Relaxed structures: MnFePt2Ni4

In MnFePt2Ni4, every Mn atom was replaced by Ti, Cr, Co or Pd. Each began in the structure of MnFePt2Ni4, and the atoms and the lattice relaxed within its symmetry.

MnFePt2Ni4 (Pmmm), spin-polarized, relaxed in r2SCAN (VASP):
{"group": "Pmmm", "cell": {"a": 3.662, "b": 3.686, "c": 7.366}, "sites": [["Fe", "1a", 0, 0, 0], ["Mn", "1c", 0, 0, 0.5], ["Ni", "1f", 0.5, 0.5, 0], ["Ni", "1h", 0.5, 0.5, 0.5], ["Ni", "2s", 0.5, 0, 0.2433], ["Pt", "2r", 0, 0.5, 0.2458]]}

PdFePt2Ni4 (Pmmm), spin-polarized, relaxed in r2SCAN (VASP) (doubtful):
{"group": "Pmmm", "cell": {"a": 3.626, "b": 3.74, "c": 7.457}, "sites": [["Fe", "1a", 0, 0, 0], ["Ni", "1f", 0.5, 0.5, 0], ["Ni", "1h", 0.5, 0.5, 0.5], ["Ni", "2s", 0.5, 0, 0.2369], ["Pd", "1c", 0, 0, 0.5], ["Pt", "2r", 0, 0.5, 0.2408]]}

TiFePt2Ni4 (Pmmm), held on the lattice of MnFePt2Ni4, spin-polarized, relaxed in LDA (VASP):
{"group": "Pmmm", "cell": {"a": 3.587, "b": 3.61, "c": 7.222}, "sites": [["Fe", "1a", 0, 0, 0], ["Ni", "1f", 0.5, 0.5, 0], ["Ni", "1h", 0.5, 0.5, 0.5], ["Ni", "2s", 0.5, 0, 0.2444], ["Pt", "2r", 0, 0.5, 0.2467], ["Ti", "1c", 0, 0, 0.5]]}
